Relaxed structures: GeSi5C5Sn

In GeSi5C5Sn, one Si atom in 15 (site 1 of 5) was replaced by Ga, In or Sb. All runs used one cell of 36 atoms, in which the atoms and the lattice relaxed.

Ga substituting for Si (site 1 of 5) in GeSi5C5Sn (P3m1), 1 in 15, relaxed in PBEsol (VASP):
{"group": "P31m", "cell": {"a": 5.612, "c": 16.735}, "sites": [["C", "1a", 0, 0, 0.4666], ["C", "1a", 0, 0, 0.7737], ["C", "2b", "1/3", "2/3", 0.4643], ["C", "2b", "1/3", "2/3", 0.7658], ["C", "3c", 0, 0.3329, 0.3176], ["C", "3c", 0, 0.6461, 0.6147], ["C", "3c", 0, 0.6667, 0.1322], ["Ga", "1a", 0, 0, 0.6488], ["Ge", "3c", 0, 0.3381, 0.9433], ["Si", "1a", 0, 0, 0.3538], ["Si", "2b", "1/3", "2/3", 0.3526], ["Si", "2b", "1/3", "2/3", 0.6484], ["Si", "3c", 0, 0.3325, 0.7977], ["Si", "3c", 0, 0.663, 0.5026], ["Si", "3c", 0, 0.6707, 0.0233], ["Sn", "3c", 0, 0.3332, 0.1873]]}

In substituting for Si (site 1 of 5) in GeSi5C5Sn (P3m1), 1 in 15, relaxed in PBEsol (VASP):
{"group": "P31m", "cell": {"a": 5.652, "c": 16.767}, "sites": [["C", "1a", 0, 0, 0.4666], ["C", "1a", 0, 0, 0.7821], ["C", "2b", "1/3", "2/3", 0.4621], ["C", "2b", "1/3", "2/3", 0.7664], ["C", "3c", 0, 0.3326, 0.3167], ["C", "3c", 0, 0.6242, 0.6123], ["C", "3c", 0, 0.6668, 0.1326], ["Ge", "3c", 0, 0.3412, 0.9454], ["In", "1a", 0, 0, 0.6481], ["Si", "1a", 0, 0, 0.3533], ["Si", "2b", "1/3", "2/3", 0.351], ["Si", "2b", "1/3", "2/3", 0.6481], ["Si", "3c", 0, 0.3343, 0.8003], ["Si", "3c", 0, 0.6578, 0.5011], ["Si", "3c", 0, 0.6728, 0.0236], ["Sn", "3c", 0, 0.333, 0.1866]]}

Sb substituting for Si (site 1 of 5) in GeSi5C5Sn (P3m1), 1 in 15, relaxed in PBEsol (VASP):
{"group": "P31m", "cell": {"a": 5.641, "c": 16.795}, "sites": [["C", "1a", 0, 0, 0.4672], ["C", "1a", 0, 0, 0.7785], ["C", "2b", "1/3", "2/3", 0.4627], ["C", "2b", "1/3", "2/3", 0.7657], ["C", "3c", 0, 0.3324, 0.3178], ["C", "3c", 0, 0.6302, 0.6114], ["C", "3c", 0, 0.666, 0.1327], ["Ge", "3c", 0, 0.3384, 0.9446], ["Sb", "1a", 0, 0, 0.6499], ["Si", "1a", 0, 0, 0.3527], ["Si", "2b", "1/3", "2/3", 0.3506], ["Si", "2b", "1/3", "2/3", 0.6512], ["Si", "3c", 0, 0.3397, 0.802], ["Si", "3c", 0, 0.6583, 0.4981], ["Si", "3c", 0, 0.6721, 0.0241], ["Sn", "3c", 0, 0.3325, 0.187]]}
